Relaxed structures: Sn3SiGe4

Biaxial strain was applied to Sn3SiGe4 in the (001) plane. Positive strain is tensile. The atoms and the rest of the lattice relaxed, so that the only stress is the imposed one.

Sn3SiGe4 (P-43m), -2.4% biaxial strain in the (001) plane, relaxed in PBEsol (VASP):
{"group": "P-42m", "cell": {"a": 5.82, "c": 6.091}, "sites": [["Ge", "4n", 0.2632, 0.2632, 0.2629], ["Si", "1b", 0.5, 0.5, 0.5], ["Sn", "1c", 0, 0, 0.5], ["Sn", "2e", 0, 0.5, 0]]}

Sn3SiGe4 (P-43m), -1.2% biaxial strain in the (001) plane, relaxed in PBEsol (VASP):
{"group": "P-42m", "cell": {"a": 5.892, "c": 6.028}, "sites": [["Ge", "4n", 0.263, 0.263, 0.2629], ["Si", "1b", 0.5, 0.5, 0.5], ["Sn", "1c", 0, 0, 0.5], ["Sn", "2e", 0, 0.5, 0]]}

Sn3SiGe4 (P-43m), +1.2% biaxial strain in the (001) plane, relaxed in PBEsol (VASP):
{"group": "P-42m", "cell": {"a": 6.035, "c": 5.9}, "sites": [["Ge", "4n", 0.2628, 0.2628, 0.2628], ["Si", "1b", 0.5, 0.5, 0.5], ["Sn", "1c", 0, 0, 0.5], ["Sn", "2e", 0, 0.5, 0]]}

Sn3SiGe4 (P-43m), +2.4% biaxial strain in the (001) plane, relaxed in PBEsol (VASP):
{"group": "P-42m", "cell": {"a": 6.106, "c": 5.834}, "sites": [["Ge", "4n", 0.2627, 0.2627, 0.2629], ["Si", "1b", 0.5, 0.5, 0.5], ["Sn", "1c", 0, 0, 0.5], ["Sn", "2e", 0, 0.5, 0]]}

Sn3SiGe4 (P-43m), +2.4% biaxial strain in the (001) plane, other dimensions held, relaxed in PBEsol (VASP):
{"group": "P-42m", "cell": {"a": 6.106, "c": 5.963}, "sites": [["Ge", "4n", 0.2626, 0.2626, 0.2627], ["Si", "1b", 0.5, 0.5, 0.5], ["Sn", "1c", 0, 0, 0.5], ["Sn", "2e", 0, 0.5, 0]]}
